Relaxed structures: Fe2TiO4

In Fe2TiO4, every Fe atom was replaced by Mn, Co or Ni. Each began in the structure of Fe2TiO4, and the atoms and the lattice relaxed within its symmetry.

Fe2TiO4 (Fd-3m), spin-polarized, relaxed in PBEsol (VASP):
{"group": "Fd-3m", "origin": 2, "cell": {"a": 8.402}, "sites": [["Fe", "16c", 0, 0, 0], ["O", "32e", 0.0014, 0.0014, 0.2486], ["Ti", "8b", 0.125, 0.125, 0.625]]}

Mn2TiO4 (Fd-3m), spin-polarized, not the ground state, relaxed in PBEsol (VASP):
{"group": "Fd-3m", "origin": 2, "cell": {"a": 8.577}, "sites": [["Mn", "16c", 0, 0, 0], ["O", "32e", 0.0002, 0.0002, 0.2498], ["Ti", "8b", 0.125, 0.125, 0.625]]}

Mn2TiO4 (Fd-3m), held on the lattice of Fe2TiO4, spin-polarized, relaxed in PBEsol (VASP):
{"group": "Fd-3m", "origin": 2, "cell": {"a": 8.402}, "sites": [["Mn", "16c", 0, 0, 0], ["O", "32e", 0.0015, 0.0015, 0.2485], ["Ti", "8b", 0.125, 0.125, 0.625]]}
